Relaxed structures: BaZn2P2

In BaZn2P2, every Zn atom was replaced by Fe or Ir. Each began in the structure of BaZn2P2, and the atoms and the lattice relaxed within its symmetry.

BaZn2P2 (I4/mmm), relaxed in PBEsol (VASP):
{"group": "I4/mmm", "cell": {"a": 3.965, "c": 12.985}, "sites": [["Ba", "2a", 0, 0, 0], ["P", "4e", 0, 0, 0.3617], ["Zn", "4d", 0, 0.5, 0.25]]}

BaZn2P2 (I4/mmm), relaxed in LDA (ABINIT):
{"group": "I4/mmm", "cell": {"a": 3.926, "c": 12.869}, "sites": [["Ba", "2a", 0, 0, 0], ["P", "4e", 0, 0, 0.361], ["Zn", "4d", 0, 0.5, 0.25]]}

BaZn2P2 (I4/mmm), relaxed in BLYP (SIESTA):
{"group": "I4/mmm", "cell": {"a": 4.12, "c": 13.561}, "sites": [["Ba", "2a", 0, 0, 0], ["P", "4e", 0, 0, 0.3599], ["Zn", "4d", 0, 0.5, 0.25]]}

BaIr2P2 (I4/mmm), relaxed in LDA (ABINIT):
{"group": "I4/mmm", "cell": {"a": 3.913, "c": 12.455}, "sites": [["Ba", "2a", 0, 0, 0], ["Ir", "4d", 0, 0.5, 0.25], ["P", "4e", 0, 0, 0.353]]}

BaIr2P2 (I4/mmm), relaxed in BLYP (SIESTA):
{"group": "I4/mmm", "cell": {"a": 4.072, "c": 12.977}, "sites": [["Ba", "2a", 0, 0, 0], ["Ir", "4d", 0, 0.5, 0.25], ["P", "4e", 0, 0, 0.3514]]}
